Relaxed structures: TaNb3P4

In TaNb3P4, every P atom was replaced by N or Sb. Each began in the structure of TaNb3P4, and the atoms and the lattice relaxed within its symmetry.

TaNb3P4 (Pmm2), relaxed in PBE (VASP):
{"group": "Pmm2", "cell": {"a": 3.332, "b": 3.343, "c": 11.469}, "sites": [["Nb", "1a", 0, 0, 0.5001], ["Nb", "1b", 0, 0.5, 0.2501], ["Nb", "1d", 0.5, 0.5, 0.9998], ["P", "1a", 0, 0, 0.0829], ["P", "1b", 0, 0.5, 0.8327], ["P", "1c", 0.5, 0, 0.3328], ["P", "1d", 0.5, 0.5, 0.5828], ["Ta", "1c", 0.5, 0, 0.7493]]}

TaNb3P4 (Pmm2), relaxed in WC (SIESTA):
{"group": "Pmm2", "cell": {"a": 3.32, "b": 3.328, "c": 11.362}, "sites": [["Nb", "1a", 0, 0, 0.5006], ["Nb", "1b", 0, 0.5, 0.2504], ["Nb", "1d", 0.5, 0.5, 0.9997], ["P", "1a", 0, 0, 0.0827], ["P", "1b", 0, 0.5, 0.8321], ["P", "1c", 0.5, 0, 0.3328], ["P", "1d", 0.5, 0.5, 0.583], ["Ta", "1c", 0.5, 0, 0.7492]]}

TaNb3N4 (Pmm2), relaxed in PBE (VASP):
{"group": "Pmm2", "cell": {"a": 2.911, "b": 2.912, "c": 10.323}, "sites": [["N", "1a", 0, 0, 0.9179], ["N", "1b", 0, 0.5, 0.6676], ["N", "1c", 0.5, 0, 0.1699], ["N", "1d", 0.5, 0.5, 0.416], ["Nb", "1a", 0, 0, 0.4994], ["Nb", "1c", 0.5, 0, 0.7494], ["Nb", "1d", 0.5, 0.5, 0.9992], ["Ta", "1b", 0, 0.5, 0.2501]]}

TaNb3N4 (Pmm2), relaxed in WC (SIESTA):
{"group": "Pmm2", "cell": {"a": 2.895, "b": 2.897, "c": 10.269}, "sites": [["N", "1a", 0, 0, 0.9179], ["N", "1b", 0, 0.5, 0.6674], ["N", "1c", 0.5, 0, 0.1703], ["N", "1d", 0.5, 0.5, 0.4154], ["Nb", "1a", 0, 0, 0.4993], ["Nb", "1c", 0.5, 0, 0.7495], ["Nb", "1d", 0.5, 0.5, 0.9994], ["Ta", "1b", 0, 0.5, 0.2502]]}

TaNb3Sb4 (Pmm2), relaxed in PBE (VASP):
{"group": "Pmm2", "cell": {"a": 3.729, "b": 3.752, "c": 12.246}, "sites": [["Nb", "1a", 0, 0, 0.5023], ["Nb", "1b", 0, 0.5, 0.2519], ["Nb", "1d", 0.5, 0.5, 0.0016], ["Sb", "1a", 0, 0, 0.0814], ["Sb", "1b", 0, 0.5, 0.831], ["Sb", "1c", 0.5, 0, 0.3311], ["Sb", "1d", 0.5, 0.5, 0.5806], ["Ta", "1c", 0.5, 0, 0.7507]]}

TaNb3Sb4 (Pmm2), relaxed in r2SCAN (VASP):
{"group": "Pmm2", "cell": {"a": 3.725, "b": 3.728, "c": 12.223}, "sites": [["Nb", "1a", 0, 0, 0.498], ["Nb", "1c", 0.5, 0, 0.7481], ["Nb", "1d", 0.5, 0.5, 0.9993], ["Sb", "1a", 0, 0, 0.9187], ["Sb", "1b", 0, 0.5, 0.6685], ["Sb", "1c", 0.5, 0, 0.169], ["Sb", "1d", 0.5, 0.5, 0.4189], ["Ta", "1b", 0, 0.5, 0.2489]]}

TaNb3Sb4 (Pmm2), relaxed in WC (SIESTA):
{"group": "Pmm2", "cell": {"a": 3.716, "b": 3.741, "c": 12.164}, "sites": [["Nb", "1a", 0, 0, 0.5027], ["Nb", "1b", 0, 0.5, 0.2519], ["Nb", "1d", 0.5, 0.5, 0.0016], ["Sb", "1a", 0, 0, 0.0809], ["Sb", "1b", 0, 0.5, 0.8305], ["Sb", "1c", 0.5, 0, 0.331], ["Sb", "1d", 0.5, 0.5, 0.5809], ["Ta", "1c", 0.5, 0, 0.7511]]}
